Relaxed structures: SnPbSeTe

Hydrostatic pressure was applied to SnPbSeTe. The atoms and the lattice relaxed at each pressure.

SnPbSeTe (Pmn21), relaxed in rev-vdW-DF2 (VASP):
{"group": "Pmn2_1", "cell": {"a": 4.435, "b": 12.183, "c": 4.607}, "sites": [["Pb", "2a", 0, 0.1387, 0.4165], ["Se", "2a", 0, 0.3946, 0.0158], ["Sn", "2a", 0, 0.6187, 0.1219], ["Te", "2a", 0, 0.8866, 0.4458]]}

SnPbSeTe (Pmn21), at 1.5 GPa, relaxed in rev-vdW-DF2 (VASP):
{"group": "Pmn2_1", "cell": {"a": 4.397, "b": 11.939, "c": 4.518}, "sites": [["Pb", "2a", 0, 0.1439, 0.4298], ["Se", "2a", 0, 0.393, 0.0093], ["Sn", "2a", 0, 0.6211, 0.1062], ["Te", "2a", 0, 0.8874, 0.4547]]}

SnPbSeTe (Pmn21), at 3 GPa, relaxed in rev-vdW-DF2 (VASP):
{"group": "Pmn2_1", "cell": {"a": 4.369, "b": 11.782, "c": 4.444}, "sites": [["Pb", "2a", 0, 0.1471, 0.4396], ["Se", "2a", 0, 0.3919, 0.006], ["Sn", "2a", 0, 0.6221, 0.0939], ["Te", "2a", 0, 0.8878, 0.4605]]}

SnPbSeTe (Pmn21), at 6 GPa, relaxed in rev-vdW-DF2 (VASP):
{"group": "Pmn2_1", "cell": {"a": 4.318, "b": 11.563, "c": 4.332}, "sites": [["Pb", "2a", 0, 0.1513, 0.4518], ["Se", "2a", 0, 0.3905, 0.0039], ["Sn", "2a", 0, 0.6235, 0.0768], ["Te", "2a", 0, 0.8888, 0.4675]]}
